Relaxed structures from a DFT study of ZnO (P63mc) with Zr on 1.39% of the Zn sites (5.9×10²⁰ cm⁻³); periodic array of neutral dopants, at the undoped r2SCAN lattice

They can include metastable forms, forms that only their symmetry keeps from distorting, and reference structures, such as a clean host or a free molecule. Many lattices were held, and may come from another functional.

A doped cell (72 O, 71 Zn and 1 Zr atoms), relaxed in r2SCAN on the undoped crystal's lattice:
144
Lattice="-9.7064 -5.604 0 -9.7064 5.604 0 0 0 -15.6349" pbc="T T T"
Zn -13.009 -3.648 -15.622
Zn -9.639 -3.648 -15.622
Zn -17.686 -0.92 -15.622
Zn -4.963 -0.92 -15.622
Zn -12.984 1.766 -15.622
Zn -9.664 1.766 -15.622
O -1.618 -0.934 -13.755
O -9.711 -3.746 -13.669
O -6.472 -3.736 -13.664
O -14.56 -0.934 -13.667
O -11.324 -0.933 -13.664
O -8.089 -0.934 -13.667
O -4.843 -0.933 -13.669
O -12.936 1.877 -13.669
O -9.712 1.877 -13.669
O -6.47 1.868 -13.664
O -3.231 1.859 -13.669
O -8.099 4.671 -13.669
Zn -8.082 -4.666 -13.007
Zn -11.324 -4.607 -12.973
Zn -16.17 -1.87 -13.017
Zn -12.943 -1.861 -13.017
Zn -9.705 -1.861 -13.017
Zn -6.478 -1.87 -13.017
Zn -3.29 -1.899 -12.973
Zn -14.565 0.929 -13.017
Zn -11.324 0.926 -13.007
Zn -8.083 0.929 -13.017
Zn -4.86 0.938 -13.007
Zn -9.652 3.705 -12.973
O -12.941 -1.877 -11.051
O -9.707 -1.877 -11.051
O -6.463 -1.864 -11.051
O -14.552 0.939 -11.051
O -8.096 0.939 -11.051
O -6.479 3.74 -11.051
O -8.094 -4.673 -11.044
O -3.222 -1.86 -11.04
O -11.324 0.94 -11.044
O -4.848 0.931 -11.044
O -1.618 0.919 -11.04
O -9.72 3.744 -11.04
Zn -9.705 -3.736 -10.396
Zn -6.47 -3.735 -10.422
Zn -17.795 -0.932 -10.396
Zn -14.56 -0.934 -10.424
Zn -11.324 -0.935 -10.422
Zn -8.089 -0.934 -10.424
Zn -4.854 -0.932 -10.396
Zn -1.618 -0.934 -10.363
Zn -12.941 1.867 -10.396
Zn -9.708 1.867 -10.396
Zn -6.472 1.869 -10.422
Zn -3.237 1.868 -10.396
O -6.474 -3.738 -8.451
O -14.56 -0.934 -8.452
O -11.324 -0.93 -8.451
O -8.089 -0.934 -8.452
O -6.468 1.866 -8.451
O -9.717 -3.742 -8.427
O -4.843 -0.94 -8.427
O -1.618 -0.934 -8.399
O -12.942 1.88 -8.427
O -9.706 1.88 -8.427
O -3.225 1.862 -8.427
O -8.099 4.664 -8.427
Zn -8.087 -4.669 -7.823
Zn -12.941 -1.863 -7.83
Zn -9.707 -1.863 -7.83
Zn -6.475 -1.871 -7.83
Zn -3.234 -1.867 -7.772
Zn -14.564 0.933 -7.83
Zn -11.324 0.932 -7.823
Zn -8.084 0.933 -7.83
Zn -4.855 0.935 -7.823
Zn -1.618 0.933 -7.772
Zn -9.708 3.737 -7.772
Zn -6.467 3.733 -7.83
O -12.941 -1.866 -5.851
O -9.707 -1.866 -5.851
O -6.473 -1.87 -5.851
O -14.562 0.933 -5.851
O -8.086 0.933 -5.851
O -6.469 3.734 -5.851
O -8.085 -4.668 -5.844
O -3.226 -1.862 -5.778
O -11.324 0.929 -5.844
O -4.857 0.936 -5.844
O -1.618 0.923 -5.778
O -9.716 3.742 -5.778
Zn -12.961 -3.722 -5.236
Zn -9.687 -3.722 -5.236
Zn -6.466 -3.733 -5.235
Zn -17.774 -0.924 -5.236
Zn -14.56 -0.934 -5.242
Zn -11.324 -0.939 -5.235
Zn -8.089 -0.934 -5.242
Zn -4.875 -0.924 -5.236
Zn -1.618 -0.934 -5.156
Zn -12.944 1.845 -5.236
Zn -9.704 1.845 -5.236
Zn -6.475 1.871 -5.235
O -6.47 -3.735 -3.251
O -14.56 -0.934 -3.26
O -11.324 -0.935 -3.251
O -8.089 -0.934 -3.26
O -6.472 1.869 -3.251
O -12.962 -3.72 -3.24
O -9.686 -3.72 -3.24
O -17.771 -0.924 -3.24
O -4.877 -0.924 -3.24
O -12.946 1.842 -3.24
O -9.703 1.842 -3.24
O -1.618 -0.934 -3.058
Zn -11.324 -4.589 -2.727
Zn -3.306 -1.909 -2.727
Zn -9.636 3.695 -2.727
Zn -8.076 -4.662 -2.627
Zn -16.155 -1.876 -2.637
Zn -6.493 -1.876 -2.637
Zn -12.946 -1.844 -2.637
Zn -9.702 -1.844 -2.637
Zn -14.578 0.919 -2.637
Zn -11.324 0.919 -2.627
Zn -8.07 0.919 -2.637
Zn -4.866 0.942 -2.627
O -6.494 -1.891 -0.653
O -12.934 -1.837 -0.653
O -9.714 -1.837 -0.653
O -14.591 0.925 -0.653
O -8.057 0.925 -0.653
O -6.448 3.713 -0.653
O -8.116 -4.686 -0.639
O -11.324 -4.627 -0.64
O -3.273 -1.89 -0.64
O -4.826 0.918 -0.639
O -11.324 0.966 -0.639
O -9.669 3.714 -0.64
Zr -1.618 -0.934 -0.112
Zn -6.488 -3.746 0.001
Zn -14.56 -0.934 -0.002
Zn -11.324 -0.915 0.001
Zn -8.089 -0.934 -0.002
Zn -6.454 1.858 0.001
